Tetragonal Hf2CB from first principles

This crystal was derived from Hf2CN (I41/amd; itself made from HfN by substitution) by replacing N by B.

How was it computed?
We optimised the atoms and lattice with plane-wave r2SCAN in our DFT code, keeping the symmetry. For comparison we relaxed it with PBEsol (our DFT code).

Computing times, on virtual CPUs of a shared AMD EPYC server
Method | k-points | One run
r2SCAN (our DFT code) | 10×10×10 | 95 s on 1 CPU
PBEsol (our DFT code) | 10×10×10 | 58 s on 1 CPU
TM (VASP) | 10×10×10 | not given
LAK (VASP) | 10×10×10 | not given
HSE06 (our DFT code) | 8×8×8 | 85 s on 8 CPUs
HSE12s+SOC (our DFT code) | 8×8×8 | 4 min on 16 CPUs
One run is the wall time to compute the 8-atom cell from scratch, at fixed geometry with those k-points, plus any analysis of its bands, orbitals and charges, which differs between methods.

The formation energy's elemental references include diamond-cubic C. The resistivity is only the part that phonons cause in a perfect, ordered crystal, by the Boltzmann equation with harmonic phonons and no thermal expansion. In tests, half of 74 compounds measured 1.1 to 2 times r2SCAN's value, or 1.2 to 2.1 times PBEsol's, in part from their defects. A quarter measured more, carbides often several times as much, and a few about a third less than was computed. Spin-orbit coupling is left out, and can matter with Hf: in tests with Ta, W, Re, Ir and Pt, leaving it out put the resistivity 4 to 36% low. The mean over directions is the inverse of the mean conductivity, and is near a polycrystal's value.

What does the calculation predict?
Property | r2SCAN | PBEsol
Formation energy (eV/atom) | −0.804 | −0.723
Volume per atom (Å³) | 13.19 | 12.89
Resistivity from phonons at 300 K (mean over directions), in μΩ cm | 8.9 | 8.2
Bulk modulus (GPa) | n/a | 211

It has no band gap in r2SCAN, and the states at the Fermi level are mainly Hf d and B p. It has none in HSE06 or HSE12s+SOC either.

What is known of its stability?
At 0 K, r2SCAN finds no imaginary vibration in a supercell of 512 atoms.

Where are the atoms?
The crystal is tetragonal (I41/amd). Its primitive cell in POSCAR format:
Hf2CB
1.0
-2.3652 2.3652 4.7167
2.3652 -2.3652 4.7167
2.3652 2.3652 -4.7167
C B Hf
2 2 4
Direct
0.5 0.5 0
0.25 0.75 0.5
0 0 0
0.75 0.25 0.5
0.7417 0.7417 0
0.2583 0.2583 0
0.0083 0.5083 0.5
0.4917 0.9917 0.5